Relaxed structures: InAlP2

Biaxial strain was applied to InAlP2 in the (001) plane. Positive strain is tensile. The atoms and the rest of the lattice relaxed, so that the only stress is the imposed one.

InAlP2 (P-4m2), relaxed in PW91 (GPAW):
{"group": "P-4m2", "cell": {"a": 4.04, "c": 5.724}, "sites": [["Al", "1a", 0, 0, 0], ["In", "1c", 0.5, 0.5, 0.5], ["P", "2g", 0, 0.5, 0.7726]]}

InAlP2 (P-4m2), -1% biaxial strain in the (001) plane, relaxed in PBE (VASP):
{"group": "P-4m2", "cell": {"a": 4.003, "c": 5.79}, "sites": [["Al", "1a", 0, 0, 0], ["In", "1c", 0.5, 0.5, 0.5], ["P", "2g", 0, 0.5, 0.7728]]}

InAlP2 (P-4m2), -1% biaxial strain in the (001) plane, relaxed in PW91 (GPAW):
{"group": "P-4m2", "cell": {"a": 4.001, "c": 5.781}, "sites": [["Al", "1a", 0, 0, 0], ["In", "1c", 0.5, 0.5, 0.5], ["P", "2g", 0, 0.5, 0.7723]]}

InAlP2 (P-4m2), -0.5% biaxial strain in the (001) plane, relaxed in PBE (VASP):
{"group": "P-4m2", "cell": {"a": 4.024, "c": 5.76}, "sites": [["Al", "1a", 0, 0, 0], ["In", "1c", 0.5, 0.5, 0.5], ["P", "2g", 0, 0.5, 0.7729]]}

InAlP2 (P-4m2), -0.5% biaxial strain in the (001) plane, relaxed in PW91 (GPAW):
{"group": "P-4m2", "cell": {"a": 4.021, "c": 5.752}, "sites": [["Al", "1a", 0, 0, 0], ["In", "1c", 0.5, 0.5, 0.5], ["P", "2g", 0, 0.5, 0.7725]]}

InAlP2 (P-4m2), +0.5% biaxial strain in the (001) plane, relaxed in PBE (VASP):
{"group": "P-4m2", "cell": {"a": 4.064, "c": 5.701}, "sites": [["Al", "1a", 0, 0, 0], ["In", "1c", 0.5, 0.5, 0.5], ["P", "2g", 0, 0.5, 0.7732]]}

InAlP2 (P-4m2), +0.5% biaxial strain in the (001) plane, relaxed in PW91 (GPAW):
{"group": "P-4m2", "cell": {"a": 4.062, "c": 5.693}, "sites": [["Al", "1a", 0, 0, 0], ["In", "1c", 0.5, 0.5, 0.5], ["P", "2g", 0, 0.5, 0.7728]]}

InAlP2 (P-4m2), +1% biaxial strain in the (001) plane, relaxed in PBE (VASP):
{"group": "P-4m2", "cell": {"a": 4.084, "c": 5.671}, "sites": [["Al", "1a", 0, 0, 0], ["In", "1c", 0.5, 0.5, 0.5], ["P", "2g", 0, 0.5, 0.7734]]}

InAlP2 (P-4m2), +1% biaxial strain in the (001) plane, relaxed in PW91 (GPAW):
{"group": "P-4m2", "cell": {"a": 4.082, "c": 5.662}, "sites": [["Al", "1a", 0, 0, 0], ["In", "1c", 0.5, 0.5, 0.5], ["P", "2g", 0, 0.5, 0.7729]]}

InAlP2 (P-4m2), +1% biaxial strain in the (001) plane, other dimensions held, relaxed in PBE (VASP):
{"group": "P-4m2", "cell": {"a": 4.084, "c": 5.731}, "sites": [["Al", "1a", 0, 0, 0], ["In", "1c", 0.5, 0.5, 0.5], ["P", "2g", 0, 0.5, 0.7731]]}

InAlP2 (P-4m2), +1% biaxial strain in the (001) plane, other dimensions held, relaxed in PW91 (GPAW):
{"group": "P-4m2", "cell": {"a": 4.082, "c": 5.72}, "sites": [["Al", "1a", 0, 0, 0], ["In", "1c", 0.5, 0.5, 0.5], ["P", "2g", 0, 0.5, 0.7727]]}
